Relaxed structures: ScVBr6

In ScVBr6, one Sc atom in 6 was replaced by Mg, Ti or Mn. All runs used one cell of 48 atoms, in which the atoms and the lattice relaxed.

ScVBr6 (P-31m), spin-polarized, relaxed in rVV10:
{"group": "P-31m", "cell": {"a": 6.516, "c": 6.383}, "sites": [["Br", "6k", 0, 0.3184, 0.7379], ["Sc", "1a", 0, 0, 0], ["V", "1b", 0, 0, 0.5]]}

Mg substituting for Sc in ScVBr6 (P-31m), 1 in 6, spin-polarized, relaxed in rVV10:
{"group": "R-3m", "cell": {"a": 11.263, "c": 38.279}, "sites": [["Br", "18h", 0.1055, 0.211, 0.9554], ["Br", "18h", 0.1061, 0.2122, 0.123], ["Br", "18h", 0.1062, 0.2124, 0.7896], ["Br", "18h", 0.1063, 0.2125, 0.2895], ["Br", "18h", 0.1063, 0.2125, 0.4562], ["Br", "18h", 0.1064, 0.2127, 0.623], ["Mg", "3a", 0, 0, 0], ["Sc", "3b", 0, 0, 0.5], ["Sc", "6c", 0, 0, 0.1663], ["Sc", "6c", 0, 0, 0.3333], ["V", "6c", 0, 0, 0.0819], ["V", "6c", 0, 0, 0.2499], ["V", "6c", 0, 0, 0.4166]]}

Ti substituting for Sc in ScVBr6 (P-31m), 1 in 6, spin-polarized, relaxed in rVV10:
{"group": "R-3m", "cell": {"a": 11.277, "c": 38.141}, "sites": [["Br", "18h", 0.1047, 0.2095, 0.9598], ["Br", "18h", 0.1061, 0.2121, 0.1215], ["Br", "18h", 0.1063, 0.2127, 0.4563], ["Br", "18h", 0.1063, 0.2127, 0.6234], ["Br", "18h", 0.1064, 0.2127, 0.2891], ["Br", "18h", 0.1064, 0.2128, 0.7906], ["Sc", "3b", 0, 0, 0.5], ["Sc", "6c", 0, 0, 0.1657], ["Sc", "6c", 0, 0, 0.3328], ["Ti", "3a", 0, 0, 0], ["V", "6c", 0, 0, 0.0817], ["V", "6c", 0, 0, 0.2491], ["V", "6c", 0, 0, 0.4166]]}
